Relaxed structures from a DFT study of interstitial C in HfO2 (Pca21)

They can include metastable forms and reference structures, such as a clean host or a free molecule. Learned potentials proposed many of the starting structures, and made any amorphous part.

A periodic cell (CHf32O64, charge +4), relaxed in r2SCAN:
97
Lattice="10.4923 0 0 5.2462 -10.0601 0 5.2462 0 -10.1175" pbc="T T T"
Hf 7.993 -1.202 -10.111
Hf 13.277 -1.184 -10.115
O 9.132 -4.626 -8.961
O 14.605 -9.912 -8.874
O 11.813 -5.248 -8.932
O 17.095 -5.198 -8.863
O 14.47 -4.855 -8.88
O 11.934 -0.181 -8.859
O 6.652 -0.02 -8.902
O 19.805 -9.804 -8.841
O 16.487 -7.851 -8.36
O 13.836 -7.253 -8.367
O 5.924 -2.785 -8.355
O 8.658 -7.129 -8.315
O 11.177 -2.91 -8.347
O 13.814 -2.143 -8.301
O 8.506 -2.06 -8.23
O 11.322 -7.712 -7.799
Hf 10.145 -5.828 -7.778
Hf 13.193 -9.033 -7.7
Hf 18.189 -8.861 -7.601
Hf 15.565 -6.192 -7.61
Hf 12.941 -3.854 -7.636
Hf 7.59 -3.771 -7.611
Hf 10.386 -1.219 -7.594
Hf 5.058 -1.127 -7.569
C 11.315 -7.554 -6.523
O 11.691 -5.237 -6.386
O 9.046 -4.894 -6.361
O 14.385 -9.872 -6.325
O 9.074 -9.835 -6.273
O 6.41 -5.18 -6.332
O 14.338 -4.777 -6.34
O 11.72 -0.166 -6.337
O 6.512 -0.146 -6.338
O 10.195 -7.324 -5.92
O 7.208 -7.835 -5.821
O 12.385 -7.835 -5.85
O 14.993 -7.213 -5.812
O 7.144 -2.858 -5.769
O 12.403 -2.88 -5.827
O 9.801 -2.201 -5.803
O 4.56 -2.093 -5.757
Hf 10.674 -3.862 -5.053
Hf 5.397 -3.797 -5.055
Hf 8.089 -1.206 -5.087
Hf 13.233 -1.217 -5.056
Hf 15.939 -8.88 -5.047
Hf 7.908 -6.127 -5.018
Hf 13.407 -6.06 -5.005
Hf 10.589 -9.218 -4.825
O 14.522 -9.876 -3.82
O 6.638 -5.212 -3.808
O 11.905 -5.24 -3.82
O 9.273 -4.888 -3.844
O 14.54 -4.853 -3.806
O 6.654 -0.285 -3.787
O 11.907 -0.176 -3.807
O 9.231 -10.005 -3.694
O 8.624 -7.296 -3.41
O 11.206 -7.955 -3.308
O 13.83 -7.224 -3.29
O 11.195 -2.875 -3.293
O 3.316 -2.246 -3.267
O 8.581 -2.198 -3.298
O 5.971 -7.882 -3.247
O 5.931 -2.907 -3.204
Hf 10.314 -6.239 -2.568
Hf 10.307 -1.209 -2.573
Hf 7.693 -8.897 -2.501
Hf 12.947 -8.897 -2.542
Hf 5.066 -6.23 -2.499
Hf 7.714 -3.854 -2.539
Hf 12.914 -3.869 -2.508
Hf 5.043 -1.282 -2.428
O 14.322 -9.878 -1.285
O 6.478 -5.237 -1.313
O 11.667 -5.241 -1.285
O 3.82 -4.88 -1.303
O 9.082 -4.866 -1.308
O 1.182 -0.231 -1.306
O 6.448 -0.197 -1.273
O 9.036 -9.902 -1.228
O 12.401 -7.881 -0.774
O 9.734 -7.256 -0.818
O 9.754 -2.18 -0.758
O 7.095 -7.906 -0.689
O 4.527 -7.2 -0.683
O 1.885 -2.876 -0.728
O 7.144 -2.845 -0.746
O 4.482 -2.193 -0.683
Hf 5.344 -8.978 -0.147
Hf 5.436 -3.858 -0.1
Hf 10.682 -8.891 -0.035
Hf 8.043 -6.222 -0.048
Hf 13.213 -6.189 -0.039
Hf 10.621 -3.865 -0.032

A periodic cell (CHf32O64, charge +3, atomic moments summing to 0.7 μB), relaxed in r2SCAN:
97
Lattice="10.4923 0 0 5.2462 -10.0601 0 5.2462 0 -10.1175" pbc="T T T"
Hf 15.903 -8.884 -10.104
Hf 13.27 -6.206 -10.106
Hf 15.877 -3.852 -10.11
Hf 13.256 -1.179 -10.115
O 17.115 -5.225 -8.863
O 9.249 -4.828 -8.86
O 14.504 -4.841 -8.861
O 6.574 -0.254 -8.933
O 14.487 -9.887 -8.82
O 19.736 -9.862 -8.845
O 11.883 -5.225 -8.838
O 11.878 -0.192 -8.849
O 11.159 -7.885 -8.326
O 16.438 -7.883 -8.309
O 8.557 -7.191 -8.298
O 13.829 -7.212 -8.317
O 5.929 -2.874 -8.285
O 11.197 -2.869 -8.317
O 8.572 -2.167 -8.301
O 13.799 -2.175 -8.3
Hf 12.82 -8.924 -7.852
Hf 15.583 -6.17 -7.668
Hf 18.179 -8.887 -7.581
Hf 10.29 -6.179 -7.594
Hf 7.678 -3.855 -7.605
Hf 12.944 -3.867 -7.596
Hf 5.045 -1.177 -7.591
Hf 10.369 -1.225 -7.641
O 6.463 -0.085 -6.385
O 9.054 -9.879 -6.3
O 6.436 -5.262 -6.327
O 11.688 -5.211 -6.289
O 14.343 -4.868 -6.326
O 9.078 -4.814 -6.325
O 11.686 -0.21 -6.307
O 14.231 -9.508 -6.247
O 7.165 -7.871 -5.756
O 12.683 -7.846 -5.805
O 14.912 -7.348 -5.787
O 9.857 -7.212 -5.787
O 7.172 -2.866 -5.784
O 12.404 -2.876 -5.779
O 4.558 -2.169 -5.775
O 9.762 -2.044 -5.811
C 13.953 -8.311 -5.641
Hf 5.448 -3.854 -5.071
Hf 10.618 -3.785 -5.054
Hf 10.602 -8.934 -5.022
Hf 8.069 -6.187 -5.046
Hf 8.018 -1.246 -4.953
Hf 13.321 -1.219 -5.045
Hf 16.147 -8.977 -4.873
Hf 13.215 -5.925 -4.944
O 14.612 -9.953 -3.781
O 9.342 -9.884 -3.764
O 6.648 -5.231 -3.802
O 11.865 -5.105 -3.753
O 9.283 -4.839 -3.796
O 14.513 -4.785 -3.798
O 12.031 -0.166 -3.753
O 6.699 -0.138 -3.807
O 11.242 -7.825 -3.326
O 8.594 -7.209 -3.258
O 13.818 -7.147 -3.277
O 5.981 -2.84 -3.287
O 11.201 -2.794 -3.281
O 8.569 -2.217 -3.257
O 5.991 -7.883 -3.172
O 3.344 -2.161 -3.225
Hf 12.946 -8.84 -2.513
Hf 5.057 -6.188 -2.512
Hf 10.312 -6.196 -2.511
Hf 7.687 -3.893 -2.51
Hf 12.929 -3.789 -2.465
Hf 5.102 -1.198 -2.497
Hf 10.324 -1.19 -2.467
Hf 7.763 -8.861 -2.431
O 14.298 -9.868 -1.261
O 6.451 -5.242 -1.26
O 11.689 -5.205 -1.253
O 3.829 -4.836 -1.27
O 9.069 -4.846 -1.257
O 1.2 -0.174 -1.283
O 6.453 -0.173 -1.268
O 9.094 -9.893 -1.229
O 12.374 -7.871 -0.739
O 4.505 -7.204 -0.748
O 9.757 -7.224 -0.745
O 7.132 -2.861 -0.733
O 1.874 -2.843 -0.711
O 4.524 -2.198 -0.718
O 9.754 -2.169 -0.706
O 7.165 -7.932 -0.622
Hf 5.338 -8.904 -0.045
Hf 13.269 -6.197 0
Hf 5.408 -3.886 -0.008
Hf 2.799 -1.202 -0.006

A periodic cell (CHf32O64, charge +3, atomic moments summing to 0.8 μB), relaxed in r2SCAN:
97
Lattice="10.4923 0 0 5.2462 -10.0601 0 5.2462 0 -10.1175" pbc="T T T"
Hf 15.91 -8.903 -10.115
Hf 13.271 -6.247 -10.102
Hf 10.66 -3.902 -10.079
Hf 15.838 -3.834 -10.102
Hf 8.114 -1.251 -10.113
C 9.848 -7.289 -9.044
O 19.766 -9.913 -8.883
O 6.68 -0.184 -8.863
O 11.885 -0.247 -8.852
O 14.559 -9.897 -8.842
O 11.896 -5.24 -8.801
O 17.079 -5.233 -8.833
O 14.5 -4.878 -8.839
O 9.168 -4.796 -8.837
O 10.88 -7.889 -8.415
O 8.64 -7.28 -8.394
O 16.484 -7.879 -8.319
O 13.767 -7.251 -8.305
O 5.915 -2.852 -8.307
O 11.16 -2.925 -8.265
O 13.804 -2.181 -8.327
O 8.561 -2.147 -8.256
Hf 15.534 -6.221 -7.555
Hf 7.634 -3.825 -7.593
Hf 12.97 -3.84 -7.563
Hf 5.047 -1.184 -7.562
Hf 10.324 -1.221 -7.563
Hf 13.03 -8.959 -7.539
Hf 18.109 -9.011 -7.547
Hf 10.334 -5.906 -7.389
O 9.07 -9.862 -6.323
O 14.327 -9.871 -6.323
O 6.451 -5.218 -6.323
O 14.317 -4.857 -6.307
O 9.067 -4.747 -6.28
O 6.448 -0.16 -6.345
O 11.688 -0.179 -6.32
O 11.743 -5.13 -6.229
O 12.377 -7.841 -5.863
O 7.155 -7.873 -5.806
O 9.77 -7.15 -5.806
O 7.142 -2.838 -5.787
O 12.409 -2.81 -5.767
O 4.528 -2.167 -5.788
O 15.016 -7.206 -5.745
O 9.799 -2.125 -5.711
Hf 10.657 -8.86 -5.073
Hf 5.417 -3.835 -5.071
Hf 15.915 -8.87 -5.023
Hf 8.031 -6.205 -5.046
Hf 13.282 -6.204 -5.012
Hf 10.683 -3.779 -4.96
Hf 8.017 -1.177 -5.05
Hf 13.297 -1.168 -5.026
O 9.297 -9.862 -3.791
O 14.499 -9.858 -3.818
O 6.648 -5.225 -3.787
O 9.278 -4.841 -3.772
O 14.544 -4.818 -3.8
O 6.643 -0.179 -3.811
O 11.902 -0.165 -3.808
O 11.93 -5.201 -3.743
O 11.223 -7.855 -3.302
O 8.565 -7.217 -3.269
O 5.958 -2.866 -3.25
O 8.57 -2.186 -3.25
O 5.949 -7.898 -3.198
O 13.864 -7.19 -3.181
O 11.229 -2.853 -3.196
O 3.337 -2.164 -3.235
Hf 5.129 -6.137 -2.621
Hf 10.293 -1.179 -2.595
Hf 7.737 -8.908 -2.53
Hf 12.927 -8.88 -2.549
Hf 10.289 -6.211 -2.535
Hf 7.691 -3.855 -2.503
Hf 12.969 -3.84 -2.498
Hf 5.094 -1.173 -2.535
O 9.115 -9.897 -1.253
O 14.383 -9.862 -1.312
O 11.628 -5.197 -1.261
O 3.826 -4.987 -1.279
O 1.318 -0.381 -1.333
O 6.492 -0.186 -1.269
O 6.42 -5.284 -1.234
O 9.038 -4.862 -1.243
O 7.101 -7.974 -0.699
O 12.406 -7.855 -0.749
O 9.749 -7.238 -0.735
O 7.154 -2.896 -0.692
O 4.552 -2.236 -0.734
O 9.788 -2.148 -0.741
O 1.959 -2.959 -0.631
O 4.509 -7.328 -0.265
Hf 5.528 -9.228 -0.114
Hf 13.067 -6.089 -0.058
Hf 8.032 -1.192 -0.017

A periodic cell (CHf32O64, charge +2), relaxed in r2SCAN:
97
Lattice="10.4923 0 0 5.2462 -10.0601 0 5.2462 0 -10.1175" pbc="T T T"
Hf 10.649 -8.853 -10.093
Hf 15.983 -8.795 -10.096
Hf 13.242 -6.207 -10.089
Hf 18.566 -6.189 -10.081
Hf 15.786 -3.921 -10.07
Hf 10.683 -3.828 -10.096
Hf 13.316 -1.161 -10.086
Hf 8.165 -0.919 -10.075
O 11.902 -5.176 -8.854
O 17.152 -5.174 -8.883
O 9.291 -4.814 -8.858
O 19.809 -9.875 -8.832
O 14.565 -9.793 -8.823
O 14.508 -4.827 -8.843
O 11.938 -0.154 -8.844
O 6.692 -0.133 -8.832
O 5.988 -2.816 -8.413
O 8.588 -2.142 -8.368
O 11.209 -7.847 -8.3
O 16.479 -7.85 -8.277
O 8.594 -7.193 -8.317
O 11.219 -2.832 -8.288
O 13.849 -2.173 -8.291
O 13.804 -7.161 -8.25
Hf 18.209 -8.862 -7.578
Hf 10.322 -6.184 -7.573
Hf 15.575 -6.195 -7.575
Hf 7.706 -3.817 -7.604
Hf 12.929 -3.837 -7.558
Hf 5.106 -1.169 -7.581
Hf 10.318 -1.165 -7.589
Hf 12.93 -8.849 -7.54
O 9.077 -9.854 -6.316
O 14.322 -9.872 -6.312
O 6.46 -5.209 -6.337
O 11.706 -5.208 -6.339
O 9.058 -4.842 -6.333
O 14.341 -4.838 -6.342
O 6.434 -0.181 -6.295
O 11.715 -0.204 -6.319
O 7.16 -7.905 -5.76
O 9.777 -7.202 -5.765
O 15.03 -7.221 -5.785
O 7.122 -2.83 -5.817
O 4.494 -2.174 -5.761
O 9.758 -2.184 -5.81
O 12.376 -7.914 -5.736
O 12.399 -2.872 -5.729
Hf 8.022 -6.199 -5.064
Hf 13.298 -6.243 -5.133
Hf 5.409 -3.85 -5.073
Hf 10.603 -3.869 -5.075
Hf 8.032 -1.163 -5.057
Hf 13.248 -1.125 -5.145
Hf 10.632 -8.892 -5.01
Hf 15.91 -8.894 -5.047
O 11.774 -5.425 -3.871
O 9.261 -10.018 -3.762
O 14.539 -9.877 -3.786
O 6.613 -5.207 -3.802
O 9.22 -4.858 -3.791
O 14.467 -4.856 -3.842
O 11.906 -0.259 -3.777
O 6.686 -0.177 -3.77
O 8.554 -7.245 -3.251
O 13.801 -7.167 -3.256
O 11.174 -2.964 -3.273
O 8.566 -2.183 -3.259
O 11.14 -7.966 -3.163
O 5.949 -7.905 -3.247
O 5.878 -2.82 -3.241
O 3.19 -2.33 -3.101
Hf 12.833 -4.241 -2.67
Hf 7.683 -8.92 -2.504
Hf 12.983 -8.868 -2.519
Hf 10.229 -6.264 -2.519
Hf 5.085 -6.213 -2.531
Hf 7.663 -3.855 -2.524
Hf 10.3 -1.206 -2.527
Hf 5.214 -1.078 -2.436
C 2.812 -1.864 -1.936
O 14.338 -9.886 -1.256
O 6.418 -5.195 -1.267
O 11.662 -5.166 -1.275
O 3.787 -4.828 -1.286
O 9.02 -4.84 -1.262
O 9.234 -9.619 -1.214
O 2.113 -2.676 -1.169
O 1.176 -0.116 -1.24
O 6.537 -0.15 -1.236
O 7.175 -7.877 -0.714
O 12.439 -7.835 -0.726
O 4.55 -7.184 -0.736
O 7.19 -2.832 -0.722
O 9.857 -2.195 -0.723
O 9.821 -7.084 -0.616
O 4.657 -2.061 -0.627

A periodic cell (CHf32O64, charge +2), relaxed in r2SCAN:
97
Lattice="10.4923 0 0 5.2462 -10.0601 0 5.2462 0 -10.1175" pbc="T T T"
Hf 15.895 -8.958 -10.054
Hf 10.681 -8.876 -10.095
Hf 10.686 -3.849 -10.096
Hf 15.909 -3.817 -10.078
Hf 8.056 -1.17 -10.089
Hf 13.304 -1.178 -10.092
Hf 18.653 -6.15 -10.009
O 19.771 -9.866 -8.853
O 6.667 -0.173 -8.861
O 14.541 -9.883 -8.819
O 11.934 -5.221 -8.832
O 17.161 -5.223 -8.793
O 9.325 -4.846 -8.82
O 14.538 -4.838 -8.839
O 11.909 -0.204 -8.85
O 11.19 -7.891 -8.299
O 16.459 -7.899 -8.329
O 8.576 -7.205 -8.255
O 13.809 -7.212 -8.318
O 11.208 -2.866 -8.287
O 5.948 -2.833 -8.31
O 8.577 -2.176 -8.303
O 13.818 -2.182 -8.302
Hf 12.942 -8.887 -7.575
Hf 18.18 -8.913 -7.586
Hf 15.525 -6.234 -7.607
Hf 12.949 -3.865 -7.572
Hf 7.677 -3.823 -7.581
Hf 5.065 -1.164 -7.586
Hf 10.323 -1.206 -7.561
Hf 10.341 -6.224 -7.525
O 9.066 -9.882 -6.329
O 14.311 -9.899 -6.306
O 6.368 -5.193 -6.35
O 11.685 -5.229 -6.26
O 14.292 -4.861 -6.301
O 9.041 -4.834 -6.332
O 6.453 -0.205 -6.338
O 11.697 -0.217 -6.316
O 12.373 -7.881 -5.8
O 17.587 -7.93 -5.817
O 9.704 -7.224 -5.762
O 15.004 -7.227 -5.771
O 7.127 -2.887 -5.77
O 4.516 -2.166 -5.777
O 9.785 -2.218 -5.776
O 12.392 -2.879 -5.74
Hf 7.836 -6.17 -5.291
Hf 10.649 -8.905 -5.104
Hf 15.87 -8.921 -5.059
Hf 8.032 -1.229 -5.075
Hf 13.283 -1.164 -5.062
Hf 13.275 -6.221 -5.032
Hf 5.359 -3.848 -5.028
Hf 10.716 -3.847 -5.017
O 9.124 -5.079 -3.869
O 14.509 -9.938 -3.788
O 9.224 -9.799 -3.787
O 6.604 -5.217 -3.831
O 14.506 -4.856 -3.768
O 6.645 -0.31 -3.81
O 11.86 -0.245 -3.788
O 11.93 -5.249 -3.682
O 11.26 -8.059 -3.319
O 8.327 -7.053 -3.339
O 8.614 -2.28 -3.284
O 3.338 -2.131 -3.255
O 5.925 -7.929 -3.249
O 13.785 -7.229 -3.208
C 9.286 -6.211 -3.177
O 5.913 -2.875 -3.201
O 11.202 -2.911 -3.229
Hf 12.996 -9.025 -2.578
Hf 7.613 -8.988 -2.491
Hf 5.068 -6.219 -2.517
Hf 7.625 -3.844 -2.472
Hf 13.01 -3.806 -2.495
Hf 10.319 -1.228 -2.513
Hf 5.067 -1.149 -2.52
Hf 11.096 -6.538 -2.076
O 9.077 -9.867 -1.25
O 14.333 -9.881 -1.252
O 6.482 -5.24 -1.258
O 9.129 -4.798 -1.254
O 1.207 -0.172 -1.277
O 6.482 -0.167 -1.26
O 3.923 -4.81 -1.24
O 11.947 -5.072 -1.078
O 12.34 -7.76 -0.853
O 7.174 -7.867 -0.756
O 4.538 -7.207 -0.694
O 7.164 -2.851 -0.715
O 1.906 -2.762 -0.744
O 4.565 -2.152 -0.702
O 9.791 -2.152 -0.701
O 9.809 -7.237 -0.639
Hf 8.06 -6.173 -0.01

A periodic cell (CHf32O64, charge +1, atomic moments summing to 0.7 μB), relaxed in r2SCAN:
97
Lattice="10.4923 0 0 5.2462 -10.0601 0 5.2462 0 -10.1175" pbc="T T T"
Hf 10.581 -8.971 -10.094
Hf 18.551 -6.207 -10.114
Hf 13.348 -6.094 -10.063
Hf 13.249 -1.21 -10.079
Hf 15.934 -8.819 -10.026
Hf 7.981 -1.225 -10.026
O 17.15 -5.251 -8.866
O 11.897 -5.194 -8.869
O 9.296 -4.866 -8.862
O 14.511 -4.806 -8.856
O 11.946 -0.151 -8.864
O 14.612 -9.999 -8.809
O 19.759 -9.887 -8.821
O 6.53 -0.379 -8.806
O 11.206 -7.904 -8.392
O 11.205 -2.849 -8.366
O 8.577 -7.221 -8.312
O 5.917 -2.939 -8.265
O 8.557 -2.232 -8.309
O 13.799 -2.184 -8.292
O 16.441 -7.897 -8.227
O 13.812 -7.095 -8.19
Hf 12.951 -8.908 -7.735
Hf 10.325 -6.227 -7.597
Hf 15.564 -6.187 -7.563
Hf 7.688 -3.899 -7.577
Hf 12.926 -3.872 -7.571
Hf 10.346 -1.22 -7.555
Hf 18.21 -8.902 -7.547
Hf 5.062 -1.228 -7.549
O 11.698 -0.205 -6.353
O 9.079 -9.906 -6.278
O 14.308 -9.866 -6.346
O 6.474 -5.259 -6.318
O 11.69 -5.224 -6.339
O 9.085 -4.865 -6.327
O 14.328 -4.835 -6.321
O 6.458 -0.195 -6.332
O 12.381 -7.896 -5.826
O 9.771 -7.239 -5.817
O 7.147 -2.879 -5.785
O 12.374 -2.861 -5.797
O 9.768 -2.187 -5.772
O 7.171 -7.944 -5.711
O 15.041 -7.182 -5.746
O 4.531 -2.2 -5.73
Hf 10.683 -8.898 -5.067
Hf 15.843 -8.918 -5.11
Hf 8.044 -6.23 -5.061
Hf 13.266 -6.243 -5.075
Hf 5.412 -3.909 -5.073
Hf 10.643 -3.881 -5.053
Hf 8.019 -1.171 -5.088
Hf 13.274 -1.22 -5.056
O 11.839 -0.243 -3.868
O 14.495 -9.876 -3.795
O 6.646 -5.249 -3.799
O 11.891 -5.228 -3.813
O 9.271 -4.864 -3.795
O 14.512 -4.851 -3.794
O 6.644 -0.217 -3.799
O 9.259 -9.884 -3.695
O 5.917 -7.899 -3.289
O 11.19 -7.878 -3.274
O 8.579 -7.213 -3.261
O 5.943 -2.905 -3.276
O 8.545 -2.197 -3.267
O 13.791 -7.209 -3.241
O 11.177 -2.878 -3.241
O 3.307 -2.177 -3.24
Hf 7.602 -8.902 -2.746
Hf 7.697 -3.891 -2.551
Hf 5.114 -1.273 -2.577
Hf 12.895 -8.89 -2.515
Hf 5.05 -6.211 -2.536
Hf 10.329 -6.208 -2.521
Hf 12.925 -3.878 -2.542
Hf 10.263 -1.205 -2.537
O 6.459 -5.226 -1.261
O 11.721 -5.209 -1.284
O 3.844 -4.834 -1.268
O 9.08 -4.795 -1.263
O 1.14 -0.15 -1.331
O 6.267 -0.104 -1.286
O 14.222 -9.923 -1.249
O 8.765 -9.446 -0.978
O 7.177 -7.825 -0.868
O 7.098 -2.82 -0.786
O 4.483 -2.086 -0.761
O 12.407 -7.882 -0.697
O 4.549 -7.251 -0.741
O 9.851 -7.086 -0.655
O 1.899 -2.859 -0.713
O 9.772 -2.174 -0.696
C 7.931 -8.688 -0.081
Hf 10.675 -3.855 0
Hf 5.392 -3.84 -0.022

A periodic cell (CHf32O64), relaxed in r2SCAN:
97
Lattice="10.4923 0 0 5.2462 -10.0601 0 5.2462 0 -10.1175" pbc="T T T"
Hf 10.577 -9.02 -10.079
Hf 15.916 -8.889 -10.108
Hf 18.548 -6.224 -10.097
Hf 15.939 -3.851 -10.105
Hf 10.644 -3.844 -10.105
Hf 13.251 -1.196 -10.094
Hf 7.998 -1.128 -10.112
C 12.716 -8.222 -9.971
Hf 13.383 -6.131 -9.942
O 14.506 -9.873 -8.857
O 11.877 -0.189 -8.859
O 19.719 -9.898 -8.838
O 11.897 -5.206 -8.817
O 17.176 -5.234 -8.836
O 9.289 -4.848 -8.836
O 14.557 -4.806 -8.816
O 6.529 -0.381 -8.816
O 11.157 -7.897 -8.345
O 16.42 -7.897 -8.273
O 8.572 -7.212 -8.285
O 11.196 -2.853 -8.295
O 8.565 -2.174 -8.309
O 13.8 -2.178 -8.272
O 5.925 -2.933 -8.245
O 13.824 -7.022 -7.964
Hf 12.929 -8.845 -7.666
Hf 18.174 -8.899 -7.572
Hf 10.312 -6.183 -7.566
Hf 7.7 -3.847 -7.569
Hf 5.069 -1.216 -7.556
Hf 10.302 -1.18 -7.581
Hf 15.617 -6.184 -7.509
Hf 12.939 -3.858 -7.538
O 9.081 -9.884 -6.329
O 14.315 -9.844 -6.347
O 6.494 -5.215 -6.275
O 11.7 -5.217 -6.302
O 9.089 -4.843 -6.308
O 14.354 -4.794 -6.271
O 6.464 -0.162 -6.335
O 11.701 -0.202 -6.346
O 7.176 -7.914 -5.761
O 12.405 -7.887 -5.772
O 9.79 -7.21 -5.788
O 12.398 -2.872 -5.755
O 7.161 -2.846 -5.764
O 9.785 -2.167 -5.769
O 15.096 -7.154 -5.666
O 4.554 -2.174 -5.727
Hf 10.682 -8.885 -5.064
Hf 15.887 -8.902 -5.074
Hf 13.305 -6.215 -5.057
Hf 8.034 -1.155 -5.069
Hf 13.294 -1.201 -5.08
Hf 8.054 -6.22 -5.037
Hf 5.427 -3.865 -5.016
Hf 10.655 -3.865 -5.029
O 11.875 -0.248 -3.85
O 9.27 -9.896 -3.819
O 14.518 -9.883 -3.797
O 6.672 -5.236 -3.762
O 11.914 -5.231 -3.783
O 9.286 -4.872 -3.778
O 14.542 -4.851 -3.751
O 6.651 -0.197 -3.797
O 5.959 -7.917 -3.282
O 8.602 -7.248 -3.271
O 11.193 -7.903 -3.227
O 13.816 -7.212 -3.223
O 5.947 -2.865 -3.215
O 11.184 -2.888 -3.218
O 3.31 -2.174 -3.235
O 8.566 -2.195 -3.248
Hf 7.697 -8.973 -2.696
Hf 12.933 -8.894 -2.523
Hf 5.089 -6.231 -2.503
Hf 10.321 -6.211 -2.497
Hf 7.695 -3.883 -2.493
Hf 12.951 -3.876 -2.511
Hf 5.063 -1.192 -2.523
Hf 10.288 -1.208 -2.53
O 14.283 -9.924 -1.268
O 9.037 -9.812 -1.28
O 11.721 -5.229 -1.25
O 1.201 -0.153 -1.319
O 6.424 -0.195 -1.265
O 6.428 -5.177 -1.241
O 3.828 -4.862 -1.237
O 9.117 -4.819 -1.249
O 7.156 -7.673 -1.004
O 12.416 -7.909 -0.698
O 4.562 -7.257 -0.704
O 7.155 -2.861 -0.701
O 1.913 -2.842 -0.707
O 9.792 -2.163 -0.684
O 4.52 -2.148 -0.714
O 9.818 -7.171 -0.647

A periodic cell (CHf32O64, charge -1, atomic moments summing to 0.7 μB), relaxed in r2SCAN:
97
Lattice="10.4923 0 0 5.2462 -10.0601 0 5.2462 0 -10.1175" pbc="T T T"
Hf 13.292 -6.215 -10.1
Hf 18.554 -6.214 -10.082
Hf 10.678 -3.861 -10.106
Hf 15.941 -3.864 -10.112
O 19.774 -9.882 -8.864
O 14.504 -9.835 -8.927
O 11.919 -5.221 -8.851
O 6.655 -0.202 -8.878
O 11.909 -0.18 -8.911
O 17.187 -5.221 -8.817
O 14.555 -4.859 -8.847
O 9.312 -4.846 -8.825
O 11.239 -2.84 -8.358
O 8.585 -2.165 -8.374
O 11.193 -7.896 -8.309
O 16.433 -7.907 -8.316
O 8.58 -7.215 -8.288
O 13.817 -7.2 -8.29
O 5.958 -2.874 -8.26
O 13.825 -2.177 -8.292
Hf 10.337 -1.123 -7.762
Hf 12.923 -8.89 -7.597
Hf 18.19 -8.895 -7.598
Hf 15.582 -6.217 -7.566
Hf 12.947 -3.871 -7.573
Hf 7.737 -3.84 -7.561
Hf 5.074 -1.182 -7.589
Hf 10.333 -6.202 -7.55
O 14.336 -9.91 -6.388
O 11.708 -0.243 -6.391
O 9.068 -9.882 -6.336
O 11.739 -5.252 -6.325
O 6.452 -5.216 -6.308
O 9.048 -4.911 -6.314
O 14.347 -4.859 -6.322
O 6.442 -0.17 -6.349
O 9.816 -2.351 -6.138
O 7.145 -7.918 -5.793
O 12.416 -7.909 -5.764
O 9.783 -7.222 -5.761
O 15.031 -7.239 -5.765
O 4.563 -2.162 -5.758
O 7.212 -2.857 -5.716
O 12.483 -2.923 -5.737
Hf 15.872 -8.99 -5.073
Hf 10.65 -8.902 -5.06
Hf 8.019 -6.23 -5.057
Hf 13.305 -6.221 -5.057
Hf 13.273 -1.187 -5.069
Hf 5.429 -3.858 -5.045
Hf 8.034 -1.12 -4.99
Hf 10.733 -3.867 -4.906
C 10.14 -1.795 -4.906
O 9.266 -9.883 -3.817
O 14.399 -9.667 -3.759
O 6.654 -5.233 -3.79
O 11.922 -5.244 -3.777
O 9.257 -4.825 -3.77
O 14.54 -4.84 -3.792
O 6.612 -0.184 -3.806
O 11.917 -0.157 -3.812
O 5.946 -7.892 -3.256
O 11.181 -7.889 -3.233
O 8.576 -7.2 -3.242
O 13.783 -7.132 -3.187
O 5.914 -2.887 -3.222
O 3.284 -2.172 -3.227
O 8.426 -2.085 -3.058
O 11.185 -3.056 -2.904
Hf 10.286 -1.243 -2.634
Hf 7.688 -8.884 -2.536
Hf 12.933 -8.866 -2.515
Hf 5.077 -6.228 -2.527
Hf 10.319 -6.194 -2.513
Hf 7.677 -3.88 -2.5
Hf 12.99 -3.896 -2.465
Hf 5.065 -1.174 -2.541
O 9.087 -9.874 -1.306
O 14.343 -9.893 -1.276
O 6.468 -5.24 -1.258
O 1.207 -0.23 -1.313
O 6.46 -0.194 -1.294
O 11.734 -5.284 -1.223
O 3.868 -4.86 -1.228
O 9.086 -4.851 -1.248
O 7.17 -7.912 -0.712
O 12.429 -7.902 -0.677
O 4.551 -7.226 -0.712
O 9.785 -7.205 -0.724
O 7.173 -2.893 -0.691
O 4.561 -2.162 -0.723
O 9.816 -2.175 -0.674
O 1.987 -2.928 -0.617
Hf 5.415 -8.931 -0.027
Hf 10.676 -8.879 -0.043
Hf 2.778 -1.177 -0.042
Hf 8.075 -1.201 -0.03
